Sc4HfN4 (I4/m)

The starting structure is a calculated one from the Alexandria database (agm006044892).

r2SCAN: meta-GGA DFT (VASP), gave the structure
PBEsol: plane-wave DFT (VASP), relaxed for itself
PET-OMat-S: machine-learned potential, relaxed for itself

Computing times, on virtual CPUs of a shared Intel Xeon server
Method | k-points | One run
r2SCAN (VASP) | 8×8×8 | not given
r2SCAN (GPAW) | 8×8×8 | 17 min on 8 CPUs
PBEsol (VASP) | 8×8×8 | not given
OFR2 (VASP) | 8×8×8 | not given
LAK (VASP) | 8×8×8 | not given
PET-OMat-S | n/a | under 1 s on 1 CPU
One run is the wall time to compute the 9-atom cell from scratch, at fixed geometry with those k-points, plus any analysis of its bands, orbitals and charges, which differs between methods.

The density of states is a broadened average over interpolated bands, and can be 20% or more from the value at the Fermi level itself. The k-mesh alone can make changes of about 3% in the density of states, so its trend here is hardly resolved.

The crystal is tetragonal, I4/m (No. 87), with a = 7.164 Å, c = 4.512 Å. Its sites are N 8h (0.293, 0.097, 0); Sc 8h (0.188, 0.392, 0); Hf 2a (0, 0, 0).

Property | Method and value
Formation energy (eV/atom) | r2SCAN gives −1.939, PBEsol gives −1.874, PET-OMat-S gives −1.747
Volume per atom (Å³) | r2SCAN gives 12.86, PBEsol gives 12.56, PET-OMat-S gives 12.93
Bulk modulus (GPa) | PET-OMat-S gives 163
Density of states within 0.4 eV of E_F (states/eV per atom) | r2SCAN gives 0.32, PBEsol gives 0.32

It has no band gap in r2SCAN, and the states at the Fermi level are mainly Sc d and Hf d.

At 0 K, PET-OMat-S finds no imaginary vibration in a supercell of 72 atoms.